Relaxed structures: Ba5Al6

In Ba5Al6, one Ba atom in 15 (5-fold site) was replaced by K or Rb. All runs used one cell of 33 atoms, in which the atoms and the lattice relaxed.

Ba5Al6 (P-6m2), relaxed in r2SCAN+D3(BJ):
{"group": "P-6m2", "cell": {"a": 6.02, "c": 11.219}, "sites": [["Al", "1c", "1/3", "2/3", 0], ["Al", "2g", 0, 0, 0.3249], ["Al", "3k", 0.3563, 0.1781, 0.5], ["Ba", "1a", 0, 0, 0], ["Ba", "2h", "1/3", "2/3", 0.3292], ["Ba", "2i", "2/3", "1/3", 0.2045]]}

Ba5Al6 (P-6m2), relaxed in HSE03:
{"group": "P-6m2", "cell": {"a": 6.08, "c": 11.237}, "sites": [["Al", "1c", "1/3", "2/3", 0], ["Al", "2g", 0, 0, 0.3262], ["Al", "3k", 0.3592, 0.1796, 0.5], ["Ba", "1a", 0, 0, 0], ["Ba", "2h", "1/3", "2/3", 0.3307], ["Ba", "2i", "2/3", "1/3", 0.2058]]}

K substituting for Ba (5-fold site) in Ba5Al6 (P-6m2), 1 in 15, relaxed in r2SCAN:
{"group": "P-62m", "cell": {"a": 10.606, "c": 11.194}, "sites": [["Al", "2e", 0, 0, 0.3669], ["Al", "3f", 0, 0.6562, 0], ["Al", "3g", 0, 0.2091, 0.5], ["Al", "4h", "1/3", "2/3", 0.3189], ["Al", "6k", 0.1601, 0.5011, 0.5], ["Ba", "2c", "1/3", "2/3", 0], ["Ba", "6i", 0, 0.3424, 0.1993], ["Ba", "6i", 0, 0.672, 0.3303], ["K", "1a", 0, 0, 0]]}

K substituting for Ba (5-fold site) in Ba5Al6 (P-6m2), 1 in 15, relaxed in PBEsol:
{"group": "P-62m", "cell": {"a": 10.344, "c": 11.042}, "sites": [["Al", "2e", 0, 0, 0.3262], ["Al", "3f", 0, 0.6542, 0], ["Al", "3g", 0, 0.1826, 0.5], ["Al", "4h", "1/3", "2/3", 0.3178], ["Al", "6k", 0.1567, 0.4919, 0.5], ["Ba", "2c", "1/3", "2/3", 0], ["Ba", "6i", 0, 0.3343, 0.2039], ["Ba", "6i", 0, 0.6671, 0.3292], ["K", "1a", 0, 0, 0]]}

K substituting for Ba (5-fold site) in Ba5Al6 (P-6m2), 1 in 15, relaxed in r2SCAN+D3(BJ):
{"group": "P-62m", "cell": {"a": 10.523, "c": 11.127}, "sites": [["Al", "2e", 0, 0, 0.3647], ["Al", "3f", 0, 0.6577, 0], ["Al", "3g", 0, 0.2084, 0.5], ["Al", "4h", "1/3", "2/3", 0.3173], ["Al", "6k", 0.1609, 0.5016, 0.5], ["Ba", "2c", "1/3", "2/3", 0], ["Ba", "6i", 0, 0.3404, 0.1985], ["Ba", "6i", 0, 0.6716, 0.3297], ["K", "1a", 0, 0, 0]]}

K substituting for Ba (5-fold site) in Ba5Al6 (P-6m2), 1 in 15, relaxed in HSE06:
{"group": "P-62m", "cell": {"a": 10.615, "c": 11.17}, "sites": [["Al", "2e", 0, 0, 0.3639], ["Al", "3f", 0, 0.6545, 0], ["Al", "3g", 0, 0.2067, 0.5], ["Al", "4h", "1/3", "2/3", 0.3193], ["Al", "6k", 0.1588, 0.4994, 0.5], ["Ba", "2c", "1/3", "2/3", 0], ["Ba", "6i", 0, 0.3422, 0.1999], ["Ba", "6i", 0, 0.6714, 0.3313], ["K", "1a", 0, 0, 0]]}

K substituting for Ba (5-fold site) in Ba5Al6 (P-6m2), 1 in 15, relaxed in HSE03:
{"group": "P-62m", "cell": {"a": 10.618, "c": 11.166}, "sites": [["Al", "2e", 0, 0, 0.363], ["Al", "3f", 0, 0.6544, 0], ["Al", "3g", 0, 0.2064, 0.5], ["Al", "4h", "1/3", "2/3", 0.319], ["Al", "6k", 0.1586, 0.4992, 0.5], ["Ba", "2c", "1/3", "2/3", 0], ["Ba", "6i", 0, 0.3417, 0.2], ["Ba", "6i", 0, 0.6713, 0.3312], ["K", "1a", 0, 0, 0]]}

Rb substituting for Ba (5-fold site) in Ba5Al6 (P-6m2), 1 in 15, relaxed in r2SCAN:
{"group": "P-62m", "cell": {"a": 10.628, "c": 11.217}, "sites": [["Al", "2e", 0, 0, 0.3688], ["Al", "3f", 0, 0.6512, 0], ["Al", "3g", 0, 0.21, 0.5], ["Al", "4h", "1/3", "2/3", 0.319], ["Al", "6k", 0.1607, 0.5017, 0.5], ["Ba", "2c", "1/3", "2/3", 0], ["Ba", "6i", 0, 0.3446, 0.2006], ["Ba", "6i", 0, 0.6723, 0.3308], ["Rb", "1a", 0, 0, 0]]}

Rb substituting for Ba (5-fold site) in Ba5Al6 (P-6m2), 1 in 15, relaxed in PBEsol:
{"group": "P-62m", "cell": {"a": 10.44, "c": 10.997}, "sites": [["Al", "2e", 0, 0, 0.3537], ["Al", "3f", 0, 0.649, 0], ["Al", "3g", 0, 0.2034, 0.5], ["Al", "4h", "1/3", "2/3", 0.314], ["Al", "6k", 0.1599, 0.5003, 0.5], ["Ba", "2c", "1/3", "2/3", 0], ["Ba", "6i", 0, 0.3416, 0.2013], ["Ba", "6i", 0, 0.6704, 0.3306], ["Rb", "1a", 0, 0, 0]]}

Rb substituting for Ba (5-fold site) in Ba5Al6 (P-6m2), 1 in 15, relaxed in r2SCAN+D3(BJ):
{"group": "P-62m", "cell": {"a": 10.55, "c": 11.139}, "sites": [["Al", "2e", 0, 0, 0.3667], ["Al", "3f", 0, 0.6523, 0], ["Al", "3g", 0, 0.2095, 0.5], ["Al", "4h", "1/3", "2/3", 0.3175], ["Al", "6k", 0.161, 0.502, 0.5], ["Ba", "2c", "1/3", "2/3", 0], ["Ba", "6i", 0, 0.3429, 0.1996], ["Ba", "6i", 0, 0.6719, 0.3302], ["Rb", "1a", 0, 0, 0]]}

Rb substituting for Ba (5-fold site) in Ba5Al6 (P-6m2), 1 in 15, relaxed in HSE06:
{"group": "P-62m", "cell": {"a": 10.635, "c": 11.192}, "sites": [["Al", "2e", 0, 0, 0.366], ["Al", "3f", 0, 0.6501, 0], ["Al", "3g", 0, 0.2079, 0.5], ["Al", "4h", "1/3", "2/3", 0.3194], ["Al", "6k", 0.1591, 0.5, 0.5], ["Ba", "2c", "1/3", "2/3", 0], ["Ba", "6i", 0, 0.3446, 0.2011], ["Ba", "6i", 0, 0.6719, 0.3318], ["Rb", "1a", 0, 0, 0]]}

Rb substituting for Ba (5-fold site) in Ba5Al6 (P-6m2), 1 in 15, relaxed in HSE03:
{"group": "P-62m", "cell": {"a": 10.638, "c": 11.19}, "sites": [["Al", "2e", 0, 0, 0.3653], ["Al", "3f", 0, 0.6498, 0], ["Al", "3g", 0, 0.2077, 0.5], ["Al", "4h", "1/3", "2/3", 0.319], ["Al", "6k", 0.1591, 0.5, 0.5], ["Ba", "2c", "1/3", "2/3", 0], ["Ba", "6i", 0, 0.3442, 0.2013], ["Ba", "6i", 0, 0.6718, 0.3317], ["Rb", "1a", 0, 0, 0]]}
